Relaxed structures: IrCo4

Films of IrCo4 were cut with (100), (110) or (101) faces. Each has the bulk's composition, and bare surfaces. Indices refer to the conventional cell of the ordered crystal (I4/m). On the cubic axes of the simpler crystal in which Co and Ir aren't told apart, (100) is of the type {310}, (110) is of the type {210} and (101) is of the type {531}. The in-plane lattice was held at the bulk's, and all atoms relaxed.

The (100) surface of IrCo4 (I4/m), 8.4 Å film, spin-polarized, relaxed in r2SCAN (VASP):
15
Lattice="3.6145 0 0 0 5.7163 0 0 0 20.78" pbc="T T F"
Co 1.807 0.555 6.609
Co 0 4.594 7.081
Ir 1.807 2.864 7.518
Co 0 1.13 8.088
Co 1.807 5.158 8.675
Co 0 3.392 9.263
Co 1.807 1.754 9.815
Ir 0 0 10.39
Co 1.807 3.962 10.965
Co 0 2.324 11.517
Co 1.807 0.558 12.105
Co 0 4.586 12.692
Ir 1.807 2.852 13.262
Co 0 1.122 13.699
Co 1.807 5.162 14.171

The (100) surface of IrCo4 (I4/m), 8.4 Å film, spin-polarized, relaxed in PBEsol (VASP):
15
Lattice="3.5273 0 0 0 5.5898 0 0 0 20.78" pbc="T T F"
Co 1.764 0.448 6.613
Co 0 4.524 7.119
Ir 1.764 2.775 7.499
Co 0 1.084 8.117
Co 1.764 5.032 8.705
Co 0 3.325 9.244
Co 1.764 1.724 9.789
Ir 0 0 10.39
Co 1.764 3.866 10.991
Co 0 2.265 11.536
Co 1.764 0.558 12.075
Co 0 4.506 12.663
Ir 1.764 2.815 13.281
Co 0 1.066 13.661
Co 1.764 5.142 14.167

The (110) surface of IrCo4 (I4/m), 7.9 Å film, spin-polarized, relaxed in r2SCAN (VASP):
10
Lattice="3.6145 0 0 -1.8073 4.042 0 0 0 20.14" pbc="T T F"
Co 0 0.926 6.607
Co 1.807 2.473 7.255
Ir 0 4.034 7.996
Co 0 1.617 8.933
Co 1.807 3.21 9.705
Co 1.807 0.832 10.435
Co 0 2.425 11.207
Ir 0 0.008 12.144
Co 1.807 1.569 12.885
Co 0 3.116 13.533

The (110) surface of IrCo4 (I4/m), 7.9 Å film, spin-polarized, relaxed in PBEsol (VASP):
10
Lattice="3.5273 0 0 -1.7636 3.9526 0 0 0 20.14" pbc="T T F"
Co 0 0.979 6.613
Co 1.764 2.383 7.365
Ir 0 3.949 7.997
Co 0 1.604 8.912
Co 1.764 3.153 9.7
Co 1.764 0.8 10.44
Co 0 2.349 11.228
Ir 0 0.003 12.143
Co 1.764 1.569 12.775
Co 0 2.974 13.527

The (101) surface of IrCo4 (I4/m), 8.9 Å film, spin-polarized, relaxed in r2SCAN (VASP):
15
Lattice="4.4276 -0.0014 0 -0.7363 4.366 0 0 0 21.3579" pbc="T T F"
Co 1.421 0.984 6.611
Co 2.902 4.308 7.126
Ir 0.71 3.119 7.599
Co 2.956 1.981 8.202
Co 0.69 0.887 8.893
Co 2.217 4.141 9.43
Co -0.019 3.03 10.058
Ir 2.204 1.879 10.679
Co 0 0.73 11.3
Co 1.454 3.984 11.928
Co 3.718 2.871 12.465
Co 1.453 1.777 13.156
Ir 3.698 0.639 13.759
Co 0.77 3.816 14.232
Co 2.987 2.774 14.747

The (101) surface of IrCo4 (I4/m), 8.9 Å film, spin-polarized, relaxed in PBEsol (VASP):
15
Lattice="4.3282 -0.0001 0 -0.7185 4.2682 0 0 0 21.3579" pbc="T T F"
Co 1.409 0.972 6.616
Co 2.858 4.244 7.154
Ir 0.7 3.058 7.62
Co 2.877 1.966 8.222
Co 0.662 0.865 8.906
Co 2.162 4.047 9.443
Co -0.018 2.957 10.065
Ir 2.155 1.838 10.679
Co 0 0.719 11.293
Co 1.43 3.897 11.915
Co 3.648 2.811 12.452
Co 1.434 1.709 13.136
Ir 3.61 0.618 13.738
Co 0.733 3.7 14.204
Co 2.901 2.704 14.741
